Relaxed structures: GdCrO3

Films of GdCrO3 were cut with (001) or (100) faces. Each has the bulk's composition, and bare surfaces. The in-plane lattice was held at the bulk's, and all atoms relaxed.

The (001) surface of GdCrO3 (Pnma), 10.5 Å film, spin-polarized, not the ground state, relaxed in PBEsol:
40
Lattice="5.5205 0 0 0 7.5555 0 0 0 22.9729" pbc="T T F"
O 0.936 3.936 6.691
O 0.936 7.397 6.691
O 2.627 1.889 7.161
Gd 0.314 1.889 7.524
Gd 5.333 5.667 7.472
Cr 2.581 0.029 7.604
Cr 2.581 3.749 7.604
O 2.999 5.667 7.799
O 4.394 0.36 8.591
O 4.394 3.417 8.591
O 1.71 0.339 9.241
O 1.71 3.439 9.241
O 0.23 5.667 9.626
Gd 3.181 1.889 10.057
Cr 0.017 3.785 10.172
Gd 2.493 5.667 10.206
Cr 0.017 7.549 10.172
O 5.392 1.889 10.702
O 3.921 4.204 11.226
O 3.921 7.129 11.226
O 1.16 4.204 11.747
O 1.16 7.129 11.747
O 2.632 1.889 12.271
Cr 2.777 3.785 12.801
Gd 5.253 5.667 12.767
Cr 2.777 7.549 12.801
Gd 0.42 1.889 12.916
O 2.99 5.667 13.347
O 4.47 0.339 13.732
O 4.47 3.439 13.732
O 1.634 0.36 14.382
O 1.634 3.417 14.382
O 0.239 5.667 15.174
Cr 5.341 0.029 15.369
Gd 3.074 1.889 15.449
Cr 5.341 3.749 15.369
Gd 2.572 5.667 15.501
O 5.387 1.889 15.812
O 3.696 3.936 16.282
O 3.696 7.397 16.282

The (001) surface of GdCrO3 (Pnma), 10.5 Å film, spin-polarized, not the ground state, relaxed in r2SCAN:
40
Lattice="5.5429 0 0 0 7.6109 0 0 0 22.9729" pbc="T T F"
O 0.938 3.966 6.649
O 0.938 7.45 6.649
O 2.636 1.903 7.122
Gd 5.372 5.708 7.447
Gd 0.305 1.903 7.476
Cr 2.6 0.033 7.565
Cr 2.6 3.772 7.565
O 3.005 5.708 7.781
O 4.409 0.365 8.566
O 4.409 3.441 8.566
O 1.717 0.338 9.203
O 1.717 3.467 9.203
O 0.228 5.708 9.619
Gd 3.18 1.903 10.051
Cr 0.017 3.812 10.162
Gd 2.513 5.708 10.195
Cr 0.017 7.605 10.162
O 5.415 1.903 10.687
O 3.935 4.227 11.225
O 3.935 7.189 11.225
O 1.164 4.227 11.748
O 1.164 7.189 11.748
O 2.643 1.903 12.286
Cr 2.788 3.812 12.811
Gd 5.285 5.708 12.778
Cr 2.788 7.605 12.811
Gd 0.408 1.903 12.922
O 3 5.708 13.353
O 4.488 0.338 13.77
O 4.488 3.467 13.77
O 1.638 0.365 14.407
O 1.638 3.441 14.407
O 0.234 5.708 15.192
Cr 5.372 0.033 15.408
Cr 5.372 3.772 15.408
Gd 3.076 1.903 15.497
Gd 2.601 5.708 15.526
O 5.407 1.903 15.851
O 3.709 3.966 16.324
O 3.709 7.45 16.324

The (100) surface of GdCrO3 (Pnma), 11.0 Å film, spin-polarized, not the ground state, relaxed in PBEsol:
40
Lattice="7.5555 0 0 0 5.265 0 0 0 23.4984" pbc="T T F"
O 3.925 3.512 6.712
O 7.408 3.512 6.712
O 5.667 0.437 7.377
Gd 1.889 2.738 7.374
O 1.889 4.921 7.698
Cr 3.883 5.112 7.67
Cr 7.45 5.112 7.67
Gd 5.667 2.636 7.838
O 0.366 1.589 8.717
O 3.412 1.589 8.717
O 4.145 4.297 9.345
O 7.188 4.297 9.345
Gd 1.889 0.172 9.989
O 5.667 2.135 10.151
Cr 3.793 2.649 10.339
Cr 7.541 2.649 10.339
O 1.889 3.179 10.441
Gd 5.667 5.23 10.785
O 0.379 1.074 11.481
O 3.399 1.074 11.481
O 4.156 3.707 12.018
O 7.177 3.707 12.018
Gd 1.889 2.597 12.714
O 5.667 0.546 13.057
Cr 0.015 0.017 13.159
Cr 3.763 0.017 13.159
O 1.889 4.768 13.347
Gd 5.667 2.804 13.51
O 0.368 1.665 14.154
O 3.41 1.665 14.154
O 4.144 4.222 14.782
O 7.189 4.222 14.782
Gd 1.889 0.003 15.661
O 5.667 2.289 15.801
Cr 0.105 2.479 15.828
Cr 3.673 2.479 15.828
Gd 5.667 0.105 16.124
O 1.889 3.069 16.121
O 0.147 0.88 16.786
O 3.631 0.88 16.786

The (100) surface of GdCrO3 (Pnma), 11.0 Å film, spin-polarized, not the ground state, relaxed in r2SCAN:
40
Lattice="7.6109 0 0 0 5.3112 0 0 0 23.4984" pbc="T T F"
O 3.95 3.543 6.696
O 7.466 3.543 6.696
O 5.708 0.449 7.375
Gd 1.903 2.774 7.364
O 1.903 4.963 7.692
Cr 3.903 5.167 7.66
Cr 7.513 5.167 7.66
Gd 5.708 2.668 7.81
O 0.371 1.592 8.705
O 3.434 1.592 8.705
O 4.178 4.323 9.321
O 7.238 4.323 9.321
Gd 1.903 0.166 10.002
O 5.708 2.159 10.155
Cr 3.821 2.669 10.337
Cr 7.596 2.669 10.337
O 1.903 3.199 10.441
Gd 5.708 5.28 10.761
O 0.379 1.088 11.483
O 3.426 1.088 11.483
O 4.184 3.743 12.015
O 7.232 3.743 12.015
Gd 1.903 2.625 12.737
O 5.708 0.543 13.057
Cr 0.015 0.014 13.161
Cr 3.79 0.014 13.161
O 1.903 4.815 13.343
Gd 5.708 2.821 13.496
O 0.373 1.668 14.177
O 3.433 1.668 14.177
O 4.176 4.248 14.793
O 7.24 4.248 14.793
Gd 1.903 0.012 15.689
O 5.708 2.307 15.806
Cr 0.098 2.511 15.839
Cr 3.708 2.511 15.839
Gd 5.708 0.119 16.134
O 1.903 3.105 16.124
O 0.145 0.888 16.802
O 3.661 0.888 16.802
